Relaxed structures: BiIn2SbTe6

In BiIn2SbTe6, every Bi atom was replaced by Sc, Ga, Y or La. Each began in the structure of BiIn2SbTe6, and the atoms and the lattice relaxed within its symmetry.

BiIn2SbTe6 (Pm), relaxed in r2SCAN+rVV10 (our DFT code):
{"group": "Pm", "cell": {"a": 7.437, "b": 4.303, "c": 10.52, "beta": 103.86}, "sites": [["Bi", "1a", 0.6042, 0, 0.8104], ["In", "1a", 0.3991, 0, 0.1998], ["In", "1b", 0.8969, 0.5, 0.1933], ["Sb", "1b", 0.1003, 0.5, 0.8079], ["Te", "1a", 0.0072, 0, 0.0096], ["Te", "1a", 0.2059, 0, 0.6439], ["Te", "1a", 0.7819, 0, 0.3403], ["Te", "1b", 0.2797, 0.5, 0.3435], ["Te", "1b", 0.5032, 0.5, 0.0107], ["Te", "1b", 0.7217, 0.5, 0.6406]]}

BiIn2SbTe6 (Pm), relaxed in SCAN+rVV10 (VASP):
{"group": "Pm", "cell": {"a": 7.432, "b": 4.309, "c": 10.461, "beta": 104.73}, "sites": [["Bi", "1a", 0.5998, 0, 0.8074], ["In", "1a", 0.3957, 0, 0.1997], ["In", "1b", 0.8989, 0.5, 0.1956], ["Sb", "1b", 0.1007, 0.5, 0.8096], ["Te", "1a", 0.0111, 0, 0.0096], ["Te", "1a", 0.2014, 0, 0.641], ["Te", "1a", 0.783, 0, 0.3419], ["Te", "1b", 0.2837, 0.5, 0.3472], ["Te", "1b", 0.5072, 0.5, 0.0103], ["Te", "1b", 0.7185, 0.5, 0.6376]]}

BiIn2SbTe6 (Pm), relaxed in LDA (CP2K):
{"group": "Pm", "cell": {"a": 7.407, "b": 4.28, "c": 10.095, "beta": 104.57}, "sites": [["Bi", "1a", 0.6012, 0, 0.8042], ["In", "1a", 0.4002, 0, 0.2038], ["In", "1b", 0.8994, 0.5, 0.1983], ["Sb", "1b", 0.0995, 0.5, 0.8033], ["Te", "1a", 0.0082, 0, 0.011], ["Te", "1a", 0.202, 0, 0.6304], ["Te", "1a", 0.7866, 0, 0.3525], ["Te", "1b", 0.285, 0.5, 0.3567], ["Te", "1b", 0.5029, 0.5, 0.0125], ["Te", "1b", 0.7148, 0.5, 0.6273]]}

ScIn2SbTe6 (Pm), relaxed in rVV10 (our DFT code):
{"group": "Pm", "cell": {"a": 7.702, "b": 4.412, "c": 10.666, "beta": 103.43}, "sites": [["In", "1a", 0.0522, 0, 0.7655], ["In", "1b", 0.5548, 0.5, 0.769], ["Sb", "1b", 0.3707, 0.5, 0.2115], ["Sc", "1a", 0.8689, 0, 0.1942], ["Te", "1a", 0.1345, 0, 0.0355], ["Te", "1a", 0.3455, 0, 0.6399], ["Te", "1a", 0.6041, 0, 0.3589], ["Te", "1b", 0.0679, 0.5, 0.3496], ["Te", "1b", 0.6582, 0.5, 0.0395], ["Te", "1b", 0.8432, 0.5, 0.6363]]}

ScIn2SbTe6 (Pm), relaxed in LDA (CP2K):
{"group": "Pm", "cell": {"a": 7.505, "b": 4.294, "c": 10.372, "beta": 103.43}, "sites": [["In", "1a", 0.0519, 0, 0.7647], ["In", "1b", 0.5536, 0.5, 0.769], ["Sb", "1b", 0.3712, 0.5, 0.2077], ["Sc", "1a", 0.8691, 0, 0.197], ["Te", "1a", 0.1329, 0, 0.0364], ["Te", "1a", 0.3449, 0, 0.6384], ["Te", "1a", 0.6042, 0, 0.3597], ["Te", "1b", 0.0697, 0.5, 0.3509], ["Te", "1b", 0.6607, 0.5, 0.0407], ["Te", "1b", 0.8419, 0.5, 0.6353]]}

GaIn2SbTe6 (Pm), relaxed in rVV10 (our DFT code) (doubtful: two programs disagree under rVV10):
{"group": "Pm", "cell": {"a": 7.493, "b": 4.323, "c": 10.136, "beta": 104.37}, "sites": [["Ga", "1a", 0.5856, 0, 0.7906], ["In", "1a", 0.3945, 0, 0.188], ["In", "1b", 0.9039, 0.5, 0.2113], ["Sb", "1b", 0.0988, 0.5, 0.8051], ["Te", "1a", 0.0013, 0, 0.0081], ["Te", "1a", 0.2135, 0, 0.6327], ["Te", "1a", 0.779, 0, 0.363], ["Te", "1b", 0.2945, 0.5, 0.3584], ["Te", "1b", 0.5231, 0.5, 0.9956], ["Te", "1b", 0.7061, 0.5, 0.6473]]}

GaIn2SbTe6 (Pm), relaxed in LDA (CP2K):
{"group": "Pm", "cell": {"a": 7.271, "b": 4.191, "c": 9.784, "beta": 104.18}, "sites": [["Ga", "1a", 0.5982, 0, 0.7969], ["In", "1a", 0.3952, 0, 0.1867], ["In", "1b", 0.901, 0.5, 0.2091], ["Sb", "1b", 0.1011, 0.5, 0.8043], ["Te", "1a", 0.2223, 0, 0.6326], ["Te", "1a", 0.7782, 0, 0.3647], ["Te", "1a", 0.9914, 0, 0.0064], ["Te", "1b", 0.2917, 0.5, 0.3584], ["Te", "1b", 0.5167, 0.5, 0.9952], ["Te", "1b", 0.7042, 0.5, 0.6455]]}

YIn2SbTe6 (Pm), relaxed in rVV10 (our DFT code) (doubtful: two programs disagree under rVV10):
{"group": "Pm", "cell": {"a": 7.788, "b": 4.314, "c": 10.423, "beta": 101.45}, "sites": [["In", "1a", 0.4437, 0, 0.2148], ["In", "1b", 0.9388, 0.5, 0.2025], ["Sb", "1b", 0.079, 0.5, 0.791], ["Te", "1a", 0.2125, 0, 0.6369], ["Te", "1a", 0.803, 0, 0.3497], ["Te", "1a", 0.9629, 0, 0.9989], ["Te", "1b", 0.2976, 0.5, 0.352], ["Te", "1b", 0.4624, 0.5, 0.9954], ["Te", "1b", 0.7076, 0.5, 0.6425], ["Y", "1a", 0.5926, 0, 0.8163]]}

YIn2SbTe6 (Pm), relaxed in LDA (CP2K):
{"group": "Pm", "cell": {"a": 7.37, "b": 4.243, "c": 10.257, "beta": 104.14}, "sites": [["In", "1a", 0.3978, 0, 0.2061], ["In", "1b", 0.8981, 0.5, 0.1955], ["Sb", "1b", 0.097, 0.5, 0.7965], ["Te", "1a", 0.0048, 0, 0.0071], ["Te", "1a", 0.2177, 0, 0.6369], ["Te", "1a", 0.7808, 0, 0.3437], ["Te", "1b", 0.2806, 0.5, 0.3524], ["Te", "1b", 0.5028, 0.5, 0.0015], ["Te", "1b", 0.7094, 0.5, 0.642], ["Y", "1a", 0.611, 0, 0.8183]]}

LaIn2SbTe6 (Pm), relaxed in rVV10 (our DFT code):
{"group": "Pm", "cell": {"a": 7.897, "b": 4.54, "c": 10.892, "beta": 104.38}, "sites": [["In", "1a", 0.065, 0, 0.7632], ["In", "1b", 0.5562, 0.5, 0.7569], ["La", "1a", 0.8628, 0, 0.1899], ["Sb", "1b", 0.3626, 0.5, 0.2211], ["Te", "1a", 0.151, 0, 0.0295], ["Te", "1a", 0.3494, 0, 0.6368], ["Te", "1a", 0.5834, 0, 0.3697], ["Te", "1b", 0.0931, 0.5, 0.3686], ["Te", "1b", 0.6228, 0.5, 0.0218], ["Te", "1b", 0.8538, 0.5, 0.6424]]}

LaIn2SbTe6 (Pm), relaxed in SCAN+rVV10 (VASP):
{"group": "Pm", "cell": {"a": 7.767, "b": 4.461, "c": 10.831, "beta": 103.92}, "sites": [["In", "1a", 0.0604, 0, 0.7665], ["In", "1b", 0.5528, 0.5, 0.7589], ["La", "1a", 0.8657, 0, 0.1899], ["Sb", "1b", 0.365, 0.5, 0.2162], ["Te", "1a", 0.1556, 0, 0.0276], ["Te", "1a", 0.3473, 0, 0.6434], ["Te", "1a", 0.58, 0, 0.365], ["Te", "1b", 0.0971, 0.5, 0.3652], ["Te", "1b", 0.6237, 0.5, 0.0195], ["Te", "1b", 0.8524, 0.5, 0.6478]]}

LaIn2SbTe6 (Pm), relaxed in LDA (CP2K):
{"group": "Pm", "cell": {"a": 7.719, "b": 4.419, "c": 10.577, "beta": 104.15}, "sites": [["In", "1a", 0.0633, 0, 0.7622], ["In", "1b", 0.5526, 0.5, 0.7566], ["La", "1a", 0.8649, 0, 0.1932], ["Sb", "1b", 0.3642, 0.5, 0.2166], ["Te", "1a", 0.1535, 0, 0.0304], ["Te", "1a", 0.3474, 0, 0.6346], ["Te", "1a", 0.5825, 0, 0.3702], ["Te", "1b", 0.0963, 0.5, 0.3704], ["Te", "1b", 0.6237, 0.5, 0.0234], ["Te", "1b", 0.8515, 0.5, 0.6424]]}

YIn2SbTe6 (Pm), held on the lattice of BiIn2SbTe6, relaxed in r2SCAN+rVV10 (our DFT code):
{"group": "Pm", "cell": {"a": 7.434, "b": 4.3, "c": 10.52, "beta": 103.78}, "sites": [["In", "1a", 0.3959, 0, 0.2067], ["In", "1b", 0.8938, 0.5, 0.1899], ["Sb", "1b", 0.0966, 0.5, 0.7973], ["Te", "1a", 0.008, 0, 0.008], ["Te", "1a", 0.2171, 0, 0.6446], ["Te", "1a", 0.778, 0, 0.3359], ["Te", "1b", 0.2751, 0.5, 0.3453], ["Te", "1b", 0.5048, 0.5, 0.0027], ["Te", "1b", 0.7172, 0.5, 0.6479], ["Y", "1a", 0.6135, 0, 0.8216]]}

YIn2SbTe6 (Pm), held on the lattice of BiIn2SbTe6, relaxed in rVV10 (our DFT code):
{"group": "Pm", "cell": {"a": 7.613, "b": 4.417, "c": 10.437, "beta": 105.02}, "sites": [["In", "1a", 0.3961, 0, 0.2124], ["In", "1b", 0.8933, 0.5, 0.1977], ["Sb", "1b", 0.0956, 0.5, 0.7931], ["Te", "1a", 0.0088, 0, 0.0048], ["Te", "1a", 0.2142, 0, 0.636], ["Te", "1a", 0.7814, 0, 0.3464], ["Te", "1b", 0.2793, 0.5, 0.3548], ["Te", "1b", 0.5097, 0.5, 0.9982], ["Te", "1b", 0.7096, 0.5, 0.6403], ["Y", "1a", 0.612, 0, 0.8163]]}

YIn2SbTe6 (Pm), held on the lattice of BiIn2SbTe6, relaxed in LDA (CP2K):
{"group": "Pm", "cell": {"a": 7.406, "b": 4.28, "c": 10.09, "beta": 104.54}, "sites": [["In", "1a", 0.3985, 0, 0.2084], ["In", "1b", 0.8977, 0.5, 0.1969], ["Sb", "1b", 0.0965, 0.5, 0.7951], ["Te", "1a", 0.0057, 0, 0.0062], ["Te", "1a", 0.2162, 0, 0.6344], ["Te", "1a", 0.7823, 0, 0.3462], ["Te", "1b", 0.2815, 0.5, 0.355], ["Te", "1b", 0.5027, 0.5, 0.0009], ["Te", "1b", 0.7081, 0.5, 0.6396], ["Y", "1a", 0.6108, 0, 0.8173]]}
